Relaxed structures: Li2MnCoAs2

Films of Li2MnCoAs2 with (001) faces were cut to different thicknesses. Each has the bulk's composition, and bare surfaces. The in-plane lattice was held at the bulk's, and all atoms relaxed.

Li2MnCoAs2 (P-4m2), spin-polarized, relaxed in PBE (GPAW) (doubtful):
{"group": "P-4m2", "cell": {"a": 3.809, "c": 6.26}, "sites": [["As", "2g", 0, 0.5, 0.7658], ["Co", "1b", 0.5, 0.5, 0], ["Li", "2g", 0, 0.5, 0.3354], ["Mn", "1a", 0, 0, 0]]}

The (001) surface of Li2MnCoAs2 (P-4m2), 6.2 Å film, spin-polarized, relaxed in PBE (GPAW) (doubtful):
6
Lattice="3.8086 0 0 0 3.8086 0 0 0 17.1724" pbc="T T F"
Li 1.904 0 6.59
As 0 1.904 7.113
Mn 0 0 8.586
Co 1.904 1.904 8.586
As 1.904 0 10.059
Li 0 1.904 10.582

The (001) surface of Li2MnCoAs2 (P-4m2), 12.5 Å film, spin-polarized, relaxed in PBE (GPAW) (doubtful):
12
Lattice="3.8086 0 0 0 3.8086 0 0 0 23.3994" pbc="T T F"
Li 1.904 0 6.582
As 0 1.904 7.105
Mn 0 0 8.579
Co 1.904 1.904 8.577
As 1.904 0 10.031
Li 0 1.904 10.67
Li 1.904 0 12.729
As 0 1.904 13.368
Mn 0 0 14.82
Co 1.904 1.904 14.822
As 1.904 0 16.295
Li 0 1.904 16.817

The (001) surface of Li2MnCoAs2 (P-4m2), 18.7 Å film, spin-polarized, relaxed in PBE (GPAW) (doubtful):
18
Lattice="3.8086 0 0 0 3.8086 0 0 0 29.6264" pbc="T T F"
Li 1.904 0 6.571
As 0 1.904 7.094
Mn 0 0 8.569
Co 1.904 1.904 8.567
As 1.904 0 10.021
Li 0 1.904 10.663
Li 1.904 0 12.72
As 0 1.904 13.357
Mn 0 0 14.813
Co 1.904 1.904 14.813
As 1.904 0 16.269
Li 0 1.904 16.906
Li 1.904 0 18.964
As 0 1.904 19.605
Mn 0 0 21.057
Co 1.904 1.904 21.06
As 1.904 0 22.532
Li 0 1.904 23.055
